Relaxed structures: V3AlC2

In V3AlC2, one C atom in 16 was replaced by B or N. All runs used one cell of 48 atoms, in which the atoms and the lattice relaxed.

V3AlC2 (P63/mmc), relaxed in SOGGA (VASP):
{"group": "P6_3/mmc", "cell": {"a": 2.879, "c": 17.785}, "sites": [["Al", "2b", 0, 0, 0.25], ["C", "4f", "1/3", "2/3", 0.5686], ["V", "2a", 0, 0, 0], ["V", "4f", "1/3", "2/3", 0.1293]]}

V3AlC2 (P63/mmc), relaxed in r2SCAN+rVV10 (our DFT code):
{"group": "P6_3/mmc", "cell": {"a": 2.897, "c": 17.844}, "sites": [["Al", "2b", 0, 0, 0.25], ["C", "4f", "1/3", "2/3", 0.5691], ["V", "2a", 0, 0, 0], ["V", "4f", "1/3", "2/3", 0.1294]]}

V3AlC2 (P63/mmc), relaxed in HSE06 (our DFT code):
{"group": "P6_3/mmc", "cell": {"a": 2.883, "c": 17.722}, "sites": [["Al", "2b", 0, 0, 0.25], ["C", "4f", "1/3", "2/3", 0.0691], ["V", "2a", 0, 0, 0], ["V", "4f", "1/3", "2/3", 0.6291]]}

B substituting for C in V3AlC2 (P63/mmc), 1 in 16, relaxed in r2SCAN (our DFT code):
{"group": "P3m1", "cell": {"a": 5.819, "c": 17.858}, "sites": [["Al", "1b", "1/3", "2/3", 0.2499], ["Al", "1b", "1/3", "2/3", 0.7508], ["Al", "3d", 0.333, 0.1665, 0.2499], ["Al", "3d", 0.3342, 0.1671, 0.7501], ["B", "1a", 0, 0, 0.5695], ["C", "1a", 0, 0, 0.931], ["C", "1c", "2/3", "1/3", 0.0692], ["C", "1c", "2/3", "1/3", 0.4302], ["C", "3d", 0.0001, 0.5, 0.5691], ["C", "3d", 0.0001, 0.5001, 0.931], ["C", "3d", 0.1667, 0.3333, 0.0691], ["C", "3d", 0.1669, 0.3338, 0.4305], ["V", "1a", 0, 0, 0.1292], ["V", "1a", 0, 0, 0.3711], ["V", "1b", "1/3", "2/3", 0], ["V", "1b", "1/3", "2/3", 0.4999], ["V", "1c", "2/3", "1/3", 0.6287], ["V", "1c", "2/3", "1/3", 0.8712], ["V", "3d", 0.0001, 0.5, 0.1292], ["V", "3d", 0.0006, 0.5003, 0.3706], ["V", "3d", 0.1666, 0.3332, 0.871], ["V", "3d", 0.17, 0.3401, 0.6302], ["V", "3d", 0.3333, 0.1666, 0.0001], ["V", "3d", 0.3363, 0.1681, 0.499]]}

B substituting for C in V3AlC2 (P63/mmc), 1 in 16, relaxed in PBEsol (our DFT code):
{"group": "P3m1", "cell": {"a": 5.786, "c": 17.775}, "sites": [["Al", "1b", "1/3", "2/3", 0.2498], ["Al", "1b", "1/3", "2/3", 0.7509], ["Al", "3d", 0.3329, 0.1665, 0.2499], ["Al", "3d", 0.334, 0.167, 0.7501], ["B", "1a", 0, 0, 0.5692], ["C", "1a", 0, 0, 0.9314], ["C", "1c", "2/3", "1/3", 0.0689], ["C", "1c", "2/3", "1/3", 0.4304], ["C", "3d", 0.0001, 0.5, 0.9313], ["C", "3d", 0.1667, 0.3333, 0.0689], ["C", "3d", 0.1669, 0.3338, 0.4309], ["C", "3d", 0.5, 0, 0.5687], ["V", "1a", 0, 0, 0.1291], ["V", "1a", 0, 0, 0.3712], ["V", "1b", "1/3", "2/3", 0.0001], ["V", "1b", "1/3", "2/3", 0.5], ["V", "1c", "2/3", "1/3", 0.6286], ["V", "1c", "2/3", "1/3", 0.8712], ["V", "3d", 0, 0.5, 0.1291], ["V", "3d", 0.0008, 0.5004, 0.3706], ["V", "3d", 0.1666, 0.3332, 0.8711], ["V", "3d", 0.1702, 0.3403, 0.6302], ["V", "3d", 0.3333, 0.1667, 0.0001], ["V", "3d", 0.337, 0.1685, 0.4989]]}

B substituting for C in V3AlC2 (P63/mmc), 1 in 16, relaxed in SOGGA (VASP):
{"group": "P3m1", "cell": {"a": 5.772, "c": 17.773}, "sites": [["Al", "1b", "1/3", "2/3", 0.2499], ["Al", "1b", "1/3", "2/3", 0.7509], ["Al", "3d", 0.3329, 0.1665, 0.2499], ["Al", "3d", 0.334, 0.167, 0.7501], ["B", "1a", 0, 0, 0.569], ["C", "1a", 0, 0, 0.9315], ["C", "1c", "2/3", "1/3", 0.0688], ["C", "1c", "2/3", "1/3", 0.4305], ["C", "3d", 0.0001, 0.5, 0.9315], ["C", "3d", 0.1667, 0.3333, 0.0687], ["C", "3d", 0.1669, 0.3338, 0.431], ["C", "3d", 0.5, 0, 0.5686], ["V", "1a", 0, 0, 0.1291], ["V", "1a", 0, 0, 0.3712], ["V", "1b", "1/3", "2/3", 0.0001], ["V", "1b", "1/3", "2/3", 0.5], ["V", "1c", "2/3", "1/3", 0.6287], ["V", "1c", "2/3", "1/3", 0.8712], ["V", "3d", 0, 0.5, 0.1292], ["V", "3d", 0.0008, 0.5004, 0.3706], ["V", "3d", 0.1666, 0.3332, 0.871], ["V", "3d", 0.1701, 0.3403, 0.6302], ["V", "3d", 0.3333, 0.1666, 0.0001], ["V", "3d", 0.3372, 0.1686, 0.4989]]}

B substituting for C in V3AlC2 (P63/mmc), 1 in 16, relaxed in r2SCAN+rVV10 (our DFT code):
{"group": "P3m1", "cell": {"a": 5.808, "c": 17.831}, "sites": [["Al", "1b", "1/3", "2/3", 0.2499], ["Al", "1b", "1/3", "2/3", 0.7508], ["Al", "3d", 0.333, 0.1665, 0.2499], ["Al", "3d", 0.3342, 0.1671, 0.7501], ["B", "1a", 0, 0, 0.5695], ["C", "1a", 0, 0, 0.9311], ["C", "1c", "2/3", "1/3", 0.0692], ["C", "1c", "2/3", "1/3", 0.4302], ["C", "3d", 0.0001, 0.5, 0.5691], ["C", "3d", 0.0001, 0.5001, 0.931], ["C", "3d", 0.1667, 0.3333, 0.0691], ["C", "3d", 0.1669, 0.3338, 0.4306], ["V", "1a", 0, 0, 0.1293], ["V", "1a", 0, 0, 0.3709], ["V", "1b", "1/3", "2/3", 0], ["V", "1b", "1/3", "2/3", 0.4999], ["V", "1c", "2/3", "1/3", 0.6289], ["V", "1c", "2/3", "1/3", 0.871], ["V", "3d", 0.0001, 0.5, 0.1294], ["V", "3d", 0.0007, 0.5003, 0.3704], ["V", "3d", 0.1666, 0.3332, 0.8708], ["V", "3d", 0.17, 0.34, 0.6304], ["V", "3d", 0.3333, 0.1667, 0.0001], ["V", "3d", 0.3364, 0.1682, 0.499]]}

B substituting for C in V3AlC2 (P63/mmc), 1 in 16, relaxed in HSE06 (our DFT code):
{"group": "P3m1", "cell": {"a": 5.782, "c": 17.701}, "sites": [["Al", "1b", "1/3", "2/3", 0.2499], ["Al", "1b", "1/3", "2/3", 0.751], ["Al", "3d", 0.333, 0.1665, 0.2498], ["Al", "3d", 0.3343, 0.1671, 0.7501], ["B", "1a", 0, 0, 0.5698], ["C", "1a", 0, 0, 0.931], ["C", "1c", "2/3", "1/3", 0.0692], ["C", "1c", "2/3", "1/3", 0.4302], ["C", "3d", 0.0002, 0.5001, 0.9309], ["C", "3d", 0.0002, 0.5001, 0.5692], ["C", "3d", 0.1667, 0.3333, 0.0692], ["C", "3d", 0.1669, 0.3338, 0.4305], ["V", "1a", 0, 0, 0.129], ["V", "1a", 0, 0, 0.3714], ["V", "1b", "1/3", "2/3", 0.5], ["V", "1b", "1/3", "2/3", 0], ["V", "1c", "2/3", "1/3", 0.6285], ["V", "1c", "2/3", "1/3", 0.8713], ["V", "3d", 0.0001, 0.5001, 0.1291], ["V", "3d", 0.0008, 0.5004, 0.3707], ["V", "3d", 0.1666, 0.3331, 0.8711], ["V", "3d", 0.1702, 0.3404, 0.6301], ["V", "3d", 0.3332, 0.1666, 0], ["V", "3d", 0.3368, 0.1684, 0.4989]]}

N substituting for C in V3AlC2 (P63/mmc), 1 in 16, relaxed in r2SCAN (our DFT code):
{"group": "P3m1", "cell": {"a": 5.796, "c": 17.891}, "sites": [["Al", "1b", "1/3", "2/3", 0.2499], ["Al", "1b", "1/3", "2/3", 0.7497], ["Al", "3d", 0.3327, 0.1664, 0.7501], ["Al", "3d", 0.3334, 0.1667, 0.25], ["C", "1a", 0, 0, 0.9309], ["C", "1c", "2/3", "1/3", 0.069], ["C", "1c", "2/3", "1/3", 0.4311], ["C", "3d", 0.1665, 0.3331, 0.4312], ["C", "3d", 0.1667, 0.3333, 0.0691], ["C", "3d", 0.5, 0.0001, 0.9309], ["C", "3d", 0.5003, 0.0006, 0.569], ["N", "1a", 0, 0, 0.5685], ["V", "1a", 0, 0, 0.1293], ["V", "1a", 0, 0, 0.3707], ["V", "1b", "1/3", "2/3", 0.0001], ["V", "1b", "1/3", "2/3", 0.5002], ["V", "1c", "2/3", "1/3", 0.6296], ["V", "1c", "2/3", "1/3", 0.8705], ["V", "3d", 0.0001, 0.5, 0.3708], ["V", "3d", 0.1653, 0.3307, 0.6293], ["V", "3d", 0.1668, 0.3335, 0.8707], ["V", "3d", 0.3334, 0.1667, 0], ["V", "3d", 0.3351, 0.1676, 0.4998], ["V", "3d", 0.5, 0, 0.1293]]}

N substituting for C in V3AlC2 (P63/mmc), 1 in 16, relaxed in PBEsol (our DFT code):
{"group": "P3m1", "cell": {"a": 5.764, "c": 17.804}, "sites": [["Al", "1b", "1/3", "2/3", 0.2499], ["Al", "1b", "1/3", "2/3", 0.7497], ["Al", "3d", 0.3329, 0.1664, 0.7501], ["Al", "3d", 0.3335, 0.1668, 0.25], ["C", "1a", 0, 0, 0.9312], ["C", "1c", "2/3", "1/3", 0.0687], ["C", "1c", "2/3", "1/3", 0.4315], ["C", "3d", 0.1665, 0.333, 0.4314], ["C", "3d", 0.1667, 0.3333, 0.0688], ["C", "3d", 0.5, 0.0001, 0.9312], ["C", "3d", 0.5002, 0.0005, 0.5688], ["N", "1a", 0, 0, 0.5685], ["V", "1a", 0, 0, 0.1293], ["V", "1a", 0, 0, 0.3707], ["V", "1b", "1/3", "2/3", 0], ["V", "1b", "1/3", "2/3", 0.5001], ["V", "1c", "2/3", "1/3", 0.6295], ["V", "1c", "2/3", "1/3", 0.8706], ["V", "3d", 0.1653, 0.3305, 0.6291], ["V", "3d", 0.1667, 0.3335, 0.8707], ["V", "3d", 0.3334, 0.1667, 0], ["V", "3d", 0.3344, 0.1672, 0.4999], ["V", "3d", 0.5, 0, 0.1292], ["V", "3d", 0.5, 0.0001, 0.3709]]}

N substituting for C in V3AlC2 (P63/mmc), 1 in 16, relaxed in SOGGA (VASP):
{"group": "P3m1", "cell": {"a": 5.75, "c": 17.802}, "sites": [["Al", "1b", "1/3", "2/3", 0.2499], ["Al", "1b", "1/3", "2/3", 0.7498], ["Al", "3d", 0.3329, 0.1665, 0.7501], ["Al", "3d", 0.3335, 0.1667, 0.25], ["C", "1a", 0, 0, 0.9313], ["C", "1c", "2/3", "1/3", 0.0686], ["C", "1c", "2/3", "1/3", 0.4316], ["C", "3d", 0.1665, 0.333, 0.4315], ["C", "3d", 0.1667, 0.3333, 0.0686], ["C", "3d", 0.5, 0.0001, 0.9314], ["C", "3d", 0.5002, 0.0004, 0.5686], ["N", "1a", 0, 0, 0.5683], ["V", "1a", 0, 0, 0.1293], ["V", "1a", 0, 0, 0.3707], ["V", "1b", "1/3", "2/3", 0], ["V", "1b", "1/3", "2/3", 0.5001], ["V", "1c", "2/3", "1/3", 0.6295], ["V", "1c", "2/3", "1/3", 0.8706], ["V", "3d", 0.1653, 0.3306, 0.6292], ["V", "3d", 0.1667, 0.3335, 0.8707], ["V", "3d", 0.3333, 0.1667, 0], ["V", "3d", 0.3345, 0.1672, 0.4999], ["V", "3d", 0.5, 0, 0.1293], ["V", "3d", 0.5, 0.0001, 0.3708]]}

N substituting for C in V3AlC2 (P63/mmc), 1 in 16, relaxed in r2SCAN+rVV10 (our DFT code):
{"group": "P3m1", "cell": {"a": 5.785, "c": 17.864}, "sites": [["Al", "1b", "1/3", "2/3", 0.2499], ["Al", "1b", "1/3", "2/3", 0.7497], ["Al", "3d", 0.3328, 0.1664, 0.7501], ["Al", "3d", 0.3335, 0.1668, 0.25], ["C", "1a", 0, 0, 0.9309], ["C", "1c", "2/3", "1/3", 0.069], ["C", "1c", "2/3", "1/3", 0.4312], ["C", "3d", 0.1665, 0.3331, 0.4311], ["C", "3d", 0.1667, 0.3333, 0.0691], ["C", "3d", 0.5, 0.0001, 0.931], ["C", "3d", 0.5003, 0.0006, 0.569], ["N", "1a", 0, 0, 0.5685], ["V", "1a", 0, 0, 0.1295], ["V", "1a", 0, 0, 0.3705], ["V", "1b", "1/3", "2/3", 0.0001], ["V", "1b", "1/3", "2/3", 0.5002], ["V", "1c", "2/3", "1/3", 0.6297], ["V", "1c", "2/3", "1/3", 0.8703], ["V", "3d", 0.1653, 0.3307, 0.6294], ["V", "3d", 0.1668, 0.3335, 0.8705], ["V", "3d", 0.3334, 0.1667, 0], ["V", "3d", 0.3345, 0.1673, 0.4998], ["V", "3d", 0.5, 0, 0.3707], ["V", "3d", 0.5, 0.0001, 0.1295]]}

N substituting for C in V3AlC2 (P63/mmc), 1 in 16, relaxed in HSE06 (our DFT code):
{"group": "P3m1", "cell": {"a": 5.756, "c": 17.751}, "sites": [["Al", "1b", "1/3", "2/3", 0.2498], ["Al", "1b", "1/3", "2/3", 0.7497], ["Al", "3d", 0.3327, 0.1663, 0.7501], ["Al", "3d", 0.3335, 0.1668, 0.25], ["C", "1a", 0, 0, 0.9309], ["C", "1c", "2/3", "1/3", 0.069], ["C", "1c", "2/3", "1/3", 0.4311], ["C", "3d", 0.1666, 0.3332, 0.4311], ["C", "3d", 0.1667, 0.3333, 0.0691], ["C", "3d", 0.5001, 0.0001, 0.931], ["C", "3d", 0.5003, 0.0007, 0.569], ["N", "1a", 0, 0, 0.5684], ["V", "1a", 0, 0, 0.1292], ["V", "1a", 0, 0, 0.3709], ["V", "1b", "1/3", "2/3", 0.0001], ["V", "1b", "1/3", "2/3", 0.5002], ["V", "1c", "2/3", "1/3", 0.6293], ["V", "1c", "2/3", "1/3", 0.8707], ["V", "3d", 0, 0.5, 0.371], ["V", "3d", 0.1652, 0.3305, 0.6291], ["V", "3d", 0.1668, 0.3336, 0.8709], ["V", "3d", 0.3334, 0.1667, 0], ["V", "3d", 0.3346, 0.1673, 0.4999], ["V", "3d", 0.5, 0.0001, 0.1291]]}
